Computed properties of TiTaSiGe (Pmm2)

The starting structure is that of TiSi (Pmm2), with half of the Ti replaced by Ta and half of the Si replaced by Ge in one ordered arrangement.

We optimised the atoms and lattice with plane-wave PBE in VASP, keeping the symmetry. We then ran r2SCAN (VASP) on the result. For comparison we relaxed it with the machine-learned potential PET-OMAD-S.

Computing times, on virtual CPUs of a shared server
Method | k-points | One run
PBE (VASP) | 13×9×8 | 1.9 min on 1 CPU
r2SCAN (VASP) | 13×9×8 | 3.4 min on 1 CPU
PET-OMAD-S | n/a | under 1 s on 1 CPU
One run is the wall time to compute the 4-atom cell from scratch, at fixed geometry with those k-points, plus any analysis of its bands, orbitals and charges, which differs between methods.

The density of states is a broadened average over interpolated bands, and can be 20% or more from the value at the Fermi level itself. The k-mesh alone can make changes of about 3% in the density of states, so its trend here is hardly resolved.

The crystal is orthorhombic (Pmm2). Its primitive cell in POSCAR format:
TiTaSiGe
1.0
2.9702 0 0
0 4.204 0
0 0 5.1555
Si Ti Ge Ta
1 1 1 1
Direct
0.5 0.5 0.1287
0 0 0.9712
0 0.5 0.645
0.5 0 0.4581

At 0 K, PBE finds no imaginary vibration at the zone centre.

Property | Method and value
Formation energy (eV/atom) | PBE gives −0.320, PET-OMAD-S gives −0.409
Bulk modulus (GPa) | PBE gives 151, PET-OMAD-S gives 157
Density of states within 0.4 eV of E_F (states/eV per atom) | PBE gives 0.51, r2SCAN gives 0.45
Shear modulus (GPa) | PBE gives 65, PET-OMAD-S gives 73